Orthorhombic CeRhCoSnSi from first principles

CeRhCoSnSi was built from SrRhCoSi2 (I-4m2) by making a 1 + 1 superlattice of Si and Sn (001) planes, then replacing Sr by Ce.

VASP relaxed the cell in PBEsol, with PBE PAW potentials (Si, Co, Rh_pv, Sn_d, Ce), a 520 eV cutoff, Gaussian smearing of 0.1 eV. A copy was also relaxed with the machine-learned potential SevenNet-0.

Computing times, on virtual CPUs of a shared Intel Xeon server
Method | k-points | One run
PBEsol (VASP) | 9×9×9 | 13 min on 4 CPUs
SevenNet-0 | n/a | under 1 s on 1 CPU
One run is the wall time to compute the 5-atom cell from scratch, at fixed geometry with those k-points, plus any analysis of its bands, orbitals and charges, which differs between methods.

The density of states is a broadened average over interpolated bands, and can be 20% or more from the value at the Fermi level itself. The spins were started parallel, and another order may lie lower.

Property | PBEsol | SevenNet-0
Formation energy (eV/atom) | −0.671 | −0.705
Volume per atom (Å³) | 17.79 | 18.76
Bulk modulus (GPa) | n/a | 92
Density of states at E_F (states/eV per atom) | 1.53 | n/a

It has no band gap in PBEsol, and the states at the Fermi level are mainly Ce f.

At 0 K, SevenNet-0 finds no imaginary vibration in a supercell of 40 atoms.

The crystal is orthorhombic (Imm2). Its primitive cell in JSON:
{"lattice_angstrom": [[4.0402, 0.0, 0.0], [0.0, 4.107, 0.0], [2.0201, 2.0535, 5.3605]], "species": ["Sn", "Si", "Co", "Ce", "Rh"], "fractional": [[0.6186, 0.6186, 0.7627], [0.3665, 0.3665, 0.267], [0.2709, 0.7709, 0.4582], [0.9797, 0.9797, 0.0407], [0.7643, 0.2643, 0.4714]]}